Computed properties of Cs2AuI (R-3m)

Cs2AuI was derived from Cs2AuCl (R-3m) by replacing Cl by I.

How was it computed?
We optimised the atoms and lattice with plane-wave HSE06 in VASP, keeping the symmetry. We then ran LDA+SOC (GPAW) on the result. For comparison we relaxed it with r2SCAN (VASP) and the machine-learned potential SevenNet-0.

Computing times, on virtual CPUs of a shared Intel Xeon server
Method | k-points | One run
HSE06 (VASP) | 4×4×4 | not given
r2SCAN (VASP) | 7×7×7 | not given
LDA+SOC (GPAW) | 7×7×7 | 9.5 min on 2 CPUs
r2SCAN+D3(BJ) (GPAW) | 7×7×7 | 13 min on 4 CPUs
B1WC (VASP) | 4×4×4 | not given
SevenNet-0 | n/a | under 1 s on 1 CPU
One run is the wall time to compute the 4-atom cell from scratch, at fixed geometry with those k-points, plus any analysis of its bands, orbitals and charges, which differs between methods. Semilocal runs correct the energies, forces and stresses of HSE06 (VASP) for a coarse k-mesh, and a single run's time leaves them out.

The formation energy's elemental references include the I2 molecule.

Where are the atoms?
data_Cs2AuI
_symmetry_space_group_name_H-M 'R-3m'
_symmetry_Int_Tables_number 166
_cell_length_a 5.408
_cell_length_b 5.408
_cell_length_c 26.568
_cell_angle_alpha 90
_cell_angle_beta 90
_cell_angle_gamma 120
loop_
_atom_site_label
_atom_site_fract_x
_atom_site_fract_y
_atom_site_fract_z
I1 0 0 0.5
Cs1 0 0 0.2535
Au1 0 0 0

What does the calculation predict?
Band gap (eV): HSE06 gives 3.53, r2SCAN gives 3.40, LDA+SOC gives 2.73
Formation energy (eV/atom): HSE06 gives −1.003, r2SCAN gives −1.098, SevenNet-0 gives −1.008
Volume per atom (Å³): HSE06 gives 56.07, r2SCAN gives 53.65, SevenNet-0 gives 55.66
Bulk modulus (GPa): SevenNet-0 gives 8
Harmonic-mean electron mass (m_e): r2SCAN gives 0.431
Shear modulus (GPa): SevenNet-0 gives 2
Debye temperature from elasticity (K): SevenNet-0 gives 60

In HSE06 the conduction edge is mainly Au p and Cs s. VdW-DF2 in the program VASP disagrees on the Debye temperature from elasticity, giving 89 K.

What is known of its stability?
At 0 K, PBEsol in the program Quantum ESPRESSO finds no imaginary vibration at the zone centre.